Relaxed structures: La3NTe3

The amount of P in La3NTe3 was varied, by putting it in place of one Te atom (next to 5 La and 1 Te) in cells of 42, 28 and 14 atoms. In each cell the atoms and the lattice relaxed.

P substituting for Te (next to 5 La and 1 Te) in La3NTe3 (C2/m), 5.56% P, spin-polarized, relaxed in HSE06:
42
Lattice="6.9812 0 7.711 6.0755 -6.5567 -7.6783 6.0755 6.5567 -7.6783" pbc="T T T"
La 12.704 0 -12.852
N 10.248 0 -12.711
N 12.595 0 -10.427
La 10.217 0 -10.326
La 13.394 -1.876 -9.327
La 13.394 1.876 -9.327
Te 7.329 0 -8.879
Te 16.032 0 -8.783
Te 6.094 -4.403 -7.657
Te 10.431 -2.127 -7.665
Te 10.431 2.127 -7.665
Te 6.094 4.403 -7.657
Te 13.592 0 -6.439
La 7.461 -1.867 -5.981
La 7.461 1.867 -5.981
La 16.259 -1.875 -5.944
La 16.259 1.875 -5.944
La 10.731 0 -5.085
N 8.334 0 -4.947
Te 9.5 -3.342 -3.819
Te 13.871 -3.261 -3.815
Te 5.213 -3.206 -3.785
Te 5.213 3.206 -3.785
Te 9.5 3.342 -3.819
Te 13.871 3.261 -3.815
N 10.726 0 -2.671
La 8.354 0 -2.542
La 11.644 -1.877 -1.672
La 11.644 1.877 -1.672
La 2.898 -1.87 -1.648
La 2.898 1.87 -1.648
Te 5.476 0 -1.016
Te 8.682 -2.155 0.033
Te 8.682 2.155 0.033
P 3.304 0 0.862
Te 11.804 0 1.17
La 5.619 -1.857 1.742
La 5.619 1.857 1.742
La 8.967 0 2.604
N 6.554 0 2.732
N 9.04 0 5.005
La 6.654 0 5.112

P substituting for Te (next to 5 La and 1 Te) in La3NTe3 (C2/m), 5.56% P, spin-polarized, relaxed in PBEsol:
42
Lattice="6.8679 0 7.6875 6.0009 -6.3891 -7.6765 6.0009 6.3891 -7.6765" pbc="T T T"
La 12.601 0 -12.833
N 10.16 0 -12.729
La 10.06 0 -10.361
N 12.417 0 -10.421
La 13.208 -1.864 -9.318
La 13.208 1.864 -9.318
Te 7.233 0 -8.865
Te 15.815 0 -8.769
Te 6.018 -4.325 -7.662
Te 10.295 -2.035 -7.674
Te 10.295 2.035 -7.674
Te 6.018 4.325 -7.662
Te 13.414 0 -6.47
La 7.374 -1.856 -6.006
La 16.047 -1.866 -5.973
La 7.374 1.856 -6.006
La 16.047 1.866 -5.973
La 10.619 0 -5.055
N 8.243 0 -4.972
Te 9.369 -3.293 -3.828
Te 5.151 -3.073 -3.788
Te 13.677 -3.136 -3.835
Te 5.151 3.073 -3.788
Te 13.677 3.136 -3.835
Te 9.369 3.293 -3.828
N 10.54 0 -2.658
La 8.185 0 -2.583
La 11.46 -1.869 -1.669
La 11.46 1.869 -1.669
La 2.849 -1.866 -1.636
La 2.849 1.866 -1.636
Te 5.388 0 -0.993
Te 8.546 -2.066 0.026
Te 8.546 2.066 0.026
P 3.254 0 0.84
Te 11.636 0 1.124
La 5.548 -1.851 1.715
La 5.548 1.851 1.715
La 8.871 0 2.617
N 6.478 0 2.69
N 8.884 0 5.008
La 6.516 0 5.063

P substituting for Te (next to 5 La and 1 Te) in La3NTe3 (C2/m), 5.56% P, spin-polarized, relaxed in r2SCAN:
42
Lattice="7.0186 0 7.7509 6.0853 -6.5756 -7.6976 6.0853 6.5756 -7.6976" pbc="T T T"
La 12.744 0 -12.886
N 10.274 0 -12.748
N 12.626 0 -10.44
La 10.238 0 -10.347
La 13.43 -1.885 -9.34
La 13.43 1.885 -9.34
Te 7.334 0 -8.931
Te 16.07 0 -8.809
Te 6.106 -4.406 -7.676
Te 10.456 -2.14 -7.677
Te 10.456 2.14 -7.677
Te 6.106 4.406 -7.676
Te 13.641 0 -6.409
La 7.475 -1.875 -5.991
La 7.475 1.875 -5.991
La 16.312 -1.884 -5.936
La 16.312 1.884 -5.936
La 10.762 0 -5.093
N 8.354 0 -4.958
Te 9.524 -3.344 -3.821
Te 13.914 -3.287 -3.808
Te 5.23 -3.224 -3.791
Te 5.23 3.224 -3.791
Te 9.524 3.344 -3.821
Te 13.914 3.287 -3.808
N 10.756 0 -2.659
La 8.374 0 -2.536
La 2.907 -1.882 -1.655
La 11.683 -1.887 -1.665
La 2.907 1.882 -1.655
La 11.683 1.887 -1.665
Te 5.488 0 -1.016
Te 8.713 -2.171 0.046
Te 8.713 2.171 0.046
P 3.316 0 0.88
Te 11.853 0 1.212
La 5.637 -1.866 1.762
La 5.637 1.866 1.762
La 9.002 0 2.624
N 6.578 0 2.75
N 9.084 0 5.043
La 6.686 0 5.146

P substituting for Te (next to 5 La and 1 Te) in La3NTe3 (C2/m), 5.56% P, spin-polarized, relaxed in r2SCAN+D3(BJ)-ATM:
42
Lattice="6.976 0 7.7303 6.0618 -6.5184 -7.6893 6.0618 6.5184 -7.6893" pbc="T T T"
La 12.715 0 -12.865
N 10.24 0 -12.737
N 12.57 0 -10.432
La 10.186 0 -10.35
La 13.367 -1.88 -9.329
La 13.367 1.88 -9.329
Te 7.304 0 -8.92
Te 15.997 0 -8.802
Te 6.082 -4.378 -7.669
Te 10.411 -2.111 -7.674
Te 10.411 2.111 -7.674
Te 6.082 4.378 -7.669
Te 13.579 0 -6.415
La 7.446 -1.87 -5.995
La 7.446 1.87 -5.995
La 16.237 -1.88 -5.943
La 16.237 1.88 -5.943
La 10.724 0 -5.081
N 8.321 0 -4.96
Te 9.478 -3.34 -3.824
Te 5.208 -3.168 -3.788
Te 13.849 -3.235 -3.815
Te 5.208 3.168 -3.788
Te 13.849 3.235 -3.815
Te 9.478 3.34 -3.824
N 10.696 0 -2.661
La 8.315 0 -2.55
La 11.62 -1.883 -1.667
La 11.62 1.883 -1.667
La 2.892 -1.879 -1.649
La 2.892 1.879 -1.649
Te 5.458 0 -1.013
Te 8.667 -2.142 0.04
Te 8.667 2.142 0.04
P 3.297 0 0.877
Te 11.793 0 1.191
La 5.612 -1.862 1.748
La 5.612 1.862 1.748
La 8.969 0 2.622
N 6.549 0 2.735
N 9.03 0 5.029
La 6.636 0 5.121

P substituting for Te (next to 5 La and 1 Te) in La3NTe3 (C2/m), 8.33% P, spin-polarized, relaxed in HSE06:
28
Lattice="8.6455 0 0.03 -2.6186 -6.5526 -7.7092 -2.6186 6.5526 -7.7092" pbc="T T T"
P -1.927 0 -14.485
La 3.909 0 -12.916
N 1.461 0 -12.719
Te -1.815 -3.229 -11.561
Te -1.815 3.229 -11.561
N 3.862 0 -10.497
La 1.486 0 -10.352
La 4.658 -1.877 -9.408
La 4.658 1.877 -9.408
La 0.235 -4.68 -9.302
La 0.235 4.68 -9.302
Te -1.338 0 -8.883
Te 5.985 -4.407 -7.661
Te 1.726 -2.145 -7.674
Te 1.726 2.145 -7.674
Te 5.985 4.407 -7.661
Te 4.795 0 -6.574
La -1.233 -1.87 -6.013
La -1.233 1.87 -6.013
La 3.042 -4.698 -5.948
La 3.042 4.698 -5.948
La 2.027 0 -5.057
N -0.378 0 -4.979
Te 5.135 -3.176 -3.785
Te 5.135 3.176 -3.785
N 1.968 0 -2.655
La -0.388 0 -2.588
Te 5.418 0 -0.998

P substituting for Te (next to 5 La and 1 Te) in La3NTe3 (C2/m), 8.33% P, spin-polarized, relaxed in PBEsol:
28
Lattice="8.5094 0 0.0115 -2.5608 -6.3829 -7.696 -2.5608 6.3829 -7.696" pbc="T T T"
P -1.868 0 -14.475
La 3.947 0 -12.892
N 1.508 0 -12.734
Te -1.761 -3.108 -11.548
Te -1.761 3.108 -11.548
N 3.812 0 -10.489
La 1.462 0 -10.381
La 4.596 -1.868 -9.393
La 4.596 1.868 -9.393
La 0.231 -4.517 -9.279
La 0.231 4.517 -9.279
Te -1.294 0 -8.849
Te 5.894 -4.328 -7.667
Te 1.721 -2.054 -7.672
Te 1.721 2.054 -7.672
Te 5.894 4.328 -7.667
Te 4.736 0 -6.608
La 3.02 -4.537 -5.958
La -1.191 -1.86 -6.025
La -1.191 1.86 -6.025
La 3.02 4.537 -5.958
N -0.339 0 -4.991
La 2.044 0 -5.015
Te 5.061 -3.03 -3.79
Te 5.061 3.03 -3.79
La -0.434 0 -2.619
N 1.908 0 -2.629
Te 5.318 0 -0.971

P substituting for Te (next to 5 La and 1 Te) in La3NTe3 (C2/m), 8.33% P, spin-polarized, relaxed in r2SCAN:
28
Lattice="8.6743 0 0.0418 -2.6377 -6.5701 -7.7443 -2.6377 6.5701 -7.7443" pbc="T T T"
P -1.951 0 -14.536
La 3.921 0 -12.966
N 1.455 0 -12.771
Te -1.841 -3.244 -11.613
Te -1.841 3.244 -11.613
N 3.863 0 -10.53
La 1.478 0 -10.39
La 4.662 -1.887 -9.44
La 4.662 1.887 -9.44
La 0.222 -4.686 -9.346
La 0.222 4.686 -9.346
Te -1.359 0 -8.945
Te 5.997 -4.413 -7.684
Te 1.721 -2.161 -7.703
Te 1.721 2.161 -7.703
Te 5.997 4.413 -7.684
Te 4.808 0 -6.575
La 3.044 -4.708 -5.963
La -1.248 -1.88 -6.038
La -1.248 1.88 -6.038
La 3.044 4.708 -5.963
La 2.027 0 -5.08
N -0.387 0 -5.004
Te 5.151 -3.191 -3.793
Te 5.151 3.191 -3.793
N 1.966 0 -2.66
La -0.401 0 -2.598
Te 5.425 0 -1.001

P substituting for Te (next to 5 La and 1 Te) in La3NTe3 (C2/m), 8.33% P, spin-polarized, relaxed in r2SCAN+D3(BJ)-ATM:
28
Lattice="8.6263 0 0.0327 -2.6151 -6.5126 -7.7288 -2.6151 6.5126 -7.7288" pbc="T T T"
P -1.929 0 -14.507
La 3.941 0 -12.94
N 1.47 0 -12.756
Te -1.819 -3.19 -11.594
Te -1.819 3.19 -11.594
N 3.852 0 -10.517
La 1.472 0 -10.387
La 4.643 -1.882 -9.422
La 4.643 1.882 -9.422
La 0.224 -4.632 -9.327
La 0.224 4.632 -9.327
Te -1.341 0 -8.924
Te 5.968 -4.384 -7.677
Te 1.721 -2.132 -7.693
Te 1.721 2.132 -7.693
Te 5.968 4.384 -7.677
Te 4.789 0 -6.577
La 3.038 -4.655 -5.96
La -1.231 -1.874 -6.035
La -1.231 1.874 -6.035
La 3.038 4.655 -5.96
La 2.035 0 -5.059
N -0.375 0 -4.998
Te 5.125 -3.132 -3.792
Te 5.125 3.132 -3.792
N 1.948 0 -2.653
La -0.418 0 -2.604
Te 5.392 0 -0.997

P substituting for Te (next to 5 La and 1 Te) in La3NTe3 (C2/m), 16.7% P, spin-polarized, relaxed in HSE06:
14
Lattice="4.2381 -6.5513 0.0272 4.2381 6.5513 0.0272 -1.65 0 7.6867" pbc="T T T"
Te 4.219 -4.414 0.065
Te 4.219 4.414 0.065
P 3.237 0 0.896
La 5.541 -1.849 1.768
La 5.541 1.849 1.768
La 0.537 0 2.52
N 6.562 0 2.734
Te 3.319 -3.132 3.907
Te 3.319 3.132 3.907
N 0.369 0 4.934
La 6.518 0 5.078
La 1.168 -1.873 6.079
La 1.168 1.873 6.079
Te 3.716 0 6.701

P substituting for Te (next to 5 La and 1 Te) in La3NTe3 (C2/m), 16.7% P, spin-polarized, relaxed in PBEsol:
14
Lattice="4.1634 -6.3733 0.0082 4.1634 6.3733 0.0082 -1.6556 0 7.694" pbc="T T T"
Te 4.138 -4.334 0.045
Te 4.138 4.334 0.045
P 3.174 0 0.86
La 5.449 -1.838 1.728
La 5.449 1.838 1.728
La 0.588 0 2.555
N 6.478 0 2.684
Te 3.241 -2.968 3.888
Te 3.241 2.968 3.888
N 0.313 0 4.947
La 6.331 0 5.009
La 1.1 -1.865 6.089
La 1.1 1.865 6.089
Te 3.613 0 6.721

P substituting for Te (next to 5 La and 1 Te) in La3NTe3 (C2/m), 16.7% P, spin-polarized, relaxed in r2SCAN:
14
Lattice="4.2487 -6.5649 0.0299 4.2487 6.5649 0.0299 -1.6495 0 7.7215" pbc="T T T"
Te 4.231 -4.416 0.07
Te 4.231 4.416 0.07
P 3.249 0 0.913
La 5.558 -1.857 1.782
La 5.558 1.857 1.782
La 0.56 0 2.53
N 6.586 0 2.751
Te 3.328 -3.128 3.923
Te 3.328 3.128 3.923
N 0.368 0 4.959
La 6.529 0 5.103
La 1.17 -1.884 6.105
La 1.17 1.884 6.105
Te 3.72 0 6.731

P substituting for Te (next to 5 La and 1 Te) in La3NTe3 (C2/m), 16.7% P, spin-polarized, relaxed in r2SCAN+D3(BJ)-ATM:
14
Lattice="4.2223 -6.5017 0.0192 4.2223 6.5017 0.0192 -1.6587 0 7.7205" pbc="T T T"
Te 4.204 -4.386 0.059
Te 4.204 4.386 0.059
P 3.226 0 0.898
La 5.524 -1.851 1.76
La 5.524 1.851 1.76
La 0.576 0 2.546
N 6.552 0 2.728
Te 3.295 -3.054 3.909
Te 3.295 3.054 3.909
N 0.343 0 4.959
La 6.456 0 5.069
La 1.14 -1.879 6.105
La 1.14 1.879 6.105
Te 3.679 0 6.725
